Relaxed structures: HfTa4C5

One point defect at a time was put into HfTa4C5: Ta vacancy (site 1 of 2); Ta vacancy (site 2 of 2); C interstitial. The perfect cell has 30 atoms. Its lattice was held, and the atoms relaxed.

HfTa4C5 (Immm), relaxed in PBE (VASP):
{"group": "Immm", "cell": {"a": 3.186, "b": 4.512, "c": 15.933}, "sites": [["C", "2d", 0, 0.5, 0], ["C", "4j", 0, 0.5, 0.1999], ["C", "4j", 0, 0.5, 0.3974], ["Hf", "2a", 0, 0, 0], ["Ta", "4i", 0, 0, 0.2014], ["Ta", "4i", 0, 0, 0.3988]]}

A neutral Ta vacancy (site 1 of 2) in HfTa4C5 (Immm), 30-atom cell, relaxed in PBE (VASP):
29
Lattice="3.1859 4.512 0 -6.3718 4.512 0 -1.5929 -2.256 7.9665" pbc="T T T"
C -3.186 2.256 0.004
C -0.006 2.252 0.006
Hf -3.169 4.527 0.012
Hf -0.017 4.497 0.012
C -3.18 6.772 0.006
Ta -1.615 2.232 1.583
C -4.784 4.509 1.633
C -1.593 4.512 1.642
C 1.598 4.514 1.633
Ta -1.571 6.792 1.583
Ta 1.593 2.256 1.676
C -3.186 2.256 3.189
C -0.031 2.258 3.162
Ta 0.045 4.47 3.24
Ta -3.231 4.554 3.24
C -3.155 6.766 3.162
Ta 0 0 3.257
C -1.585 0.043 4.779
Ta -4.835 2.199 4.768
Ta -1.537 2.313 4.768
C -4.787 4.469 4.779
C -1.593 4.512 4.778
Ta -3.15 -0.036 6.327
Ta 0 0 6.304
C -3.186 2.256 6.325
Ta -3.222 4.548 6.327
C -6.321 2.253 6.353
C -0.051 2.259 6.353
Hf 1.593 2.256 7.909

A neutral Ta vacancy (site 2 of 2) in HfTa4C5 (Immm), 30-atom cell, relaxed in PBE (VASP):
29
Lattice="3.1859 4.512 0 -6.3718 4.512 0 -1.5929 -2.256 7.9665" pbc="T T T"
C -3.186 6.768 0.013
C 0.057 2.26 0.071
C -0.057 6.764 0.071
Ta -1.593 2.256 1.54
C -4.779 4.512 1.623
C -1.594 4.505 1.633
C 1.594 4.518 1.633
Ta -1.614 6.742 1.619
Ta -4.758 6.793 1.619
C -3.184 2.255 3.187
C -0.002 2.257 3.187
Ta -6.337 4.536 3.184
Ta -3.221 4.488 3.184
C -3.186 6.768 3.202
Ta 0 4.512 3.268
C -1.56 -0.007 4.754
Ta -4.741 2.213 4.796
Ta -1.593 2.256 4.811
Ta 1.555 2.299 4.796
C -4.779 4.512 4.778
C -1.626 4.519 4.754
Ta -0.042 -0.042 6.349
C -0.01 2.172 6.303
C -6.372 2.256 6.339
C -3.176 2.34 6.303
Ta -3.144 4.554 6.349
Hf -4.752 2.231 7.937
Hf -1.593 2.256 7.908
Hf 1.566 2.281 7.937

A neutral C interstitial in HfTa4C5 (Immm), 30-atom cell, relaxed in PBE (VASP):
31
Lattice="3.1859 4.512 0 -6.3718 4.512 0 -1.5929 -2.256 7.9665" pbc="T T T"
Hf -0.004 0.02 0
C -2.973 2.288 0
C -0.204 2.276 0
C -1.586 2.909 0
Hf -0.043 4.549 0
Hf -3.141 4.569 0
C -3.192 6.808 0
Ta 1.614 2.298 1.596
C -4.777 4.547 1.616
C 1.592 4.506 1.637
Ta -1.616 6.821 1.602
C -1.601 4.619 1.739
Ta -1.591 2.141 1.907
C 0.05 2.243 3.242
C -3.24 2.258 3.236
Ta -6.356 4.513 3.227
Ta -3.176 4.528 3.196
Ta -0.025 4.52 3.154
C -3.18 6.776 3.171
C -1.543 -0.013 4.725
C -1.647 4.514 4.73
Ta -4.763 6.769 4.739
Ta -4.769 2.272 4.77
Ta -1.618 2.264 4.813
C -4.773 4.52 4.796
Ta -3.184 -0.115 6.059
C -3.194 2.363 6.228
C -0.001 2.25 6.33
Ta 0.021 0.042 6.371
C -6.37 2.291 6.351
Ta -3.209 4.565 6.364
